Relaxed structures: MgZnO2

Biaxial strain was applied to MgZnO2 in the (10-10) plane. Positive strain is tensile. Indices refer to the conventional cell of the ordered crystal (P3m1). On the cubic axes of the simpler crystal in which Mg and Zn aren't told apart, (10-10) is of the type {211}. The atoms and the rest of the lattice relaxed, so that the only stress is the imposed one.

MgZnO2 (P3m1), relaxed in vdW-DF-cx (VASP):
{"group": "P3m1", "cell": {"a": 3.012, "c": 14.697}, "sites": [["Mg", "1a", 0, 0, 0.663], ["Mg", "1c", "2/3", "1/3", 0.3304], ["Mg", "1c", "2/3", "1/3", 0.8285], ["O", "1a", 0, 0, 0.411], ["O", "1a", 0, 0, 0.9091], ["O", "1b", "1/3", "2/3", 0.2497], ["O", "1b", "1/3", "2/3", 0.7458], ["O", "1c", "2/3", "1/3", 0.0794], ["O", "1c", "2/3", "1/3", 0.5825], ["Zn", "1a", 0, 0, 0.164], ["Zn", "1b", "1/3", "2/3", 0.4967], ["Zn", "1b", "1/3", "2/3", 0.9948]]}

MgZnO2 (P3m1), -1% biaxial strain in the (10-10) plane, relaxed in r2SCAN (our DFT code):
{"group": "Cm", "cell": {"a": 5.229, "b": 2.969, "c": 14.504, "beta": 90.28}, "sites": [["Mg", "2a", 0.1668, 0.5, 0.3369], ["Mg", "2a", 0.3332, 0, 0.6697], ["Mg", "2a", 0.3334, 0, 0.1715], ["O", "2a", 0.0001, 0, 0.2542], ["O", "2a", 0.0007, 0, 0.7506], ["O", "2a", 0.1656, 0.5, 0.5887], ["O", "2a", 0.1657, 0.5, 0.0907], ["O", "2a", 0.3332, 0, 0.9206], ["O", "2a", 0.3346, 0, 0.4177], ["Zn", "2a", 0.0001, 0, 0.5032], ["Zn", "2a", 0.0003, 0, 0.0051], ["Zn", "2a", 0.1662, 0.5, 0.8361]]}

MgZnO2 (P3m1), -1% biaxial strain in the (10-10) plane, relaxed in PBEsol (our DFT code):
{"group": "Cm", "cell": {"a": 5.238, "b": 2.973, "c": 14.497, "beta": 90.27}, "sites": [["Mg", "2a", 0.1669, 0.5, 0.3371], ["Mg", "2a", 0.3331, 0, 0.6698], ["Mg", "2a", 0.3335, 0, 0.1712], ["O", "2a", 0.0002, 0, 0.2542], ["O", "2a", 0.0008, 0, 0.7508], ["O", "2a", 0.1655, 0.5, 0.5887], ["O", "2a", 0.1656, 0.5, 0.0903], ["O", "2a", 0.3332, 0, 0.9205], ["O", "2a", 0.3347, 0, 0.4181], ["Zn", "2a", 0.0001, 0, 0.5034], ["Zn", "2a", 0.0003, 0, 0.0049], ["Zn", "2a", 0.1661, 0.5, 0.8361]]}

MgZnO2 (P3m1), -2% biaxial strain in the (10-10) plane, relaxed in r2SCAN (our DFT code):
{"group": "Cm", "cell": {"a": 5.267, "b": 2.939, "c": 14.358, "beta": 90.5}, "sites": [["Mg", "2a", 0.1668, 0.5, 0.3369], ["Mg", "2a", 0.333, 0, 0.6697], ["Mg", "2a", 0.3337, 0, 0.1715], ["O", "2a", 0.0002, 0, 0.2542], ["O", "2a", 0.0012, 0, 0.7505], ["O", "2a", 0.1648, 0.5, 0.5888], ["O", "2a", 0.1651, 0.5, 0.0907], ["O", "2a", 0.3332, 0, 0.9206], ["O", "2a", 0.3354, 0, 0.4177], ["Zn", "2a", 0.0001, 0, 0.5032], ["Zn", "2a", 0.0008, 0, 0.0051], ["Zn", "2a", 0.1656, 0.5, 0.8361]]}

MgZnO2 (P3m1), -2% biaxial strain in the (10-10) plane, relaxed in PBEsol (our DFT code):
{"group": "Cm", "cell": {"a": 5.278, "b": 2.943, "c": 14.35, "beta": 90.49}, "sites": [["Mg", "2a", 0.1668, 0.5, 0.3371], ["Mg", "2a", 0.3329, 0, 0.6698], ["Mg", "2a", 0.3338, 0, 0.1712], ["O", "2a", 0.0003, 0, 0.2542], ["O", "2a", 0.0013, 0, 0.7508], ["O", "2a", 0.1645, 0.5, 0.5887], ["O", "2a", 0.165, 0.5, 0.0903], ["O", "2a", 0.3332, 0, 0.9205], ["O", "2a", 0.3356, 0, 0.418], ["Zn", "2a", 0, 0, 0.5034], ["Zn", "2a", 0.0009, 0, 0.0049], ["Zn", "2a", 0.1655, 0.5, 0.8361]]}

MgZnO2 (P3m1), -3% biaxial strain in the (10-10) plane, relaxed in r2SCAN (our DFT code):
{"group": "Cm", "cell": {"a": 5.306, "b": 2.909, "c": 14.211, "beta": 90.67}, "sites": [["Mg", "2a", 0.1666, 0.5, 0.3369], ["Mg", "2a", 0.3328, 0, 0.6697], ["Mg", "2a", 0.3342, 0, 0.1714], ["O", "2a", 0.0004, 0, 0.2542], ["O", "2a", 0.0015, 0, 0.7505], ["O", "2a", 0.1641, 0.5, 0.5888], ["O", "2a", 0.1649, 0.5, 0.0907], ["O", "2a", 0.3332, 0, 0.9206], ["O", "2a", 0.3358, 0, 0.4176], ["Zn", "2a", 0.0015, 0, 0.0051], ["Zn", "2a", 0.1651, 0.5, 0.8361], ["Zn", "2a", 0.4999, 0.5, 0.5032]]}

MgZnO2 (P3m1), -3% biaxial strain in the (10-10) plane, relaxed in PBEsol (our DFT code):
{"group": "Cm", "cell": {"a": 5.318, "b": 2.913, "c": 14.204, "beta": 90.66}, "sites": [["Mg", "2a", 0.1666, 0.5, 0.3371], ["Mg", "2a", 0.3327, 0, 0.6698], ["Mg", "2a", 0.3344, 0, 0.1711], ["O", "2a", 0.0005, 0, 0.2541], ["O", "2a", 0.0016, 0, 0.7507], ["O", "2a", 0.1638, 0.5, 0.5888], ["O", "2a", 0.1648, 0.5, 0.0903], ["O", "2a", 0.3332, 0, 0.9205], ["O", "2a", 0.3361, 0, 0.418], ["Zn", "2a", 0.0017, 0, 0.0049], ["Zn", "2a", 0.1648, 0.5, 0.8362], ["Zn", "2a", 0.4999, 0.5, 0.5034]]}

MgZnO2 (P3m1), -3% biaxial strain in the (10-10) plane, relaxed in vdW-DF-cx (VASP):
{"group": "Cm", "cell": {"a": 5.331, "b": 2.921, "c": 14.26, "beta": 90.54}, "sites": [["Mg", "2a", 0.1664, 0.5, 0.337], ["Mg", "2a", 0.3325, 0, 0.6697], ["Mg", "2a", 0.3347, 0, 0.1714], ["O", "2a", 0.0006, 0, 0.2542], ["O", "2a", 0.0011, 0, 0.7502], ["O", "2a", 0.1639, 0.5, 0.5891], ["O", "2a", 0.1655, 0.5, 0.091], ["O", "2a", 0.3333, 0, 0.9206], ["O", "2a", 0.3357, 0, 0.4175], ["Zn", "2a", 0.0019, 0, 0.0052], ["Zn", "2a", 0.1648, 0.5, 0.836], ["Zn", "2a", 0.4997, 0.5, 0.5033]]}

MgZnO2 (P3m1), -3% biaxial strain in the (10-10) plane, other dimensions held, relaxed in r2SCAN (our DFT code):
{"group": "Cm", "cell": {"a": 5.194, "b": 2.909, "c": 14.212, "beta": 90.0}, "sites": [["Mg", "2a", 0.1664, 0.5, 0.3368], ["Mg", "2a", 0.3329, 0, 0.6696], ["Mg", "2a", 0.3342, 0, 0.1717], ["O", "2a", 0.0002, 0, 0.7503], ["O", "2a", 0.0003, 0, 0.2542], ["O", "2a", 0.1656, 0.5, 0.5888], ["O", "2a", 0.1666, 0.5, 0.0911], ["O", "2a", 0.3334, 0, 0.9207], ["O", "2a", 0.334, 0, 0.4174], ["Zn", "2a", 0.0009, 0, 0.0054], ["Zn", "2a", 0.1659, 0.5, 0.836], ["Zn", "2a", 0.4998, 0.5, 0.5031]]}

MgZnO2 (P3m1), -3% biaxial strain in the (10-10) plane, other dimensions held, relaxed in PBEsol (our DFT code):
{"group": "Cm", "cell": {"a": 5.201, "b": 2.913, "c": 14.204, "beta": 90.0}, "sites": [["Mg", "2a", 0.1664, 0.5, 0.337], ["Mg", "2a", 0.3328, 0, 0.6696], ["Mg", "2a", 0.3342, 0, 0.1714], ["O", "2a", 0.0002, 0, 0.7505], ["O", "2a", 0.0003, 0, 0.2542], ["O", "2a", 0.1654, 0.5, 0.5888], ["O", "2a", 0.1666, 0.5, 0.0907], ["O", "2a", 0.3334, 0, 0.9206], ["O", "2a", 0.3341, 0, 0.4177], ["Zn", "2a", 0.001, 0, 0.0052], ["Zn", "2a", 0.1658, 0.5, 0.836], ["Zn", "2a", 0.4997, 0.5, 0.5033]]}
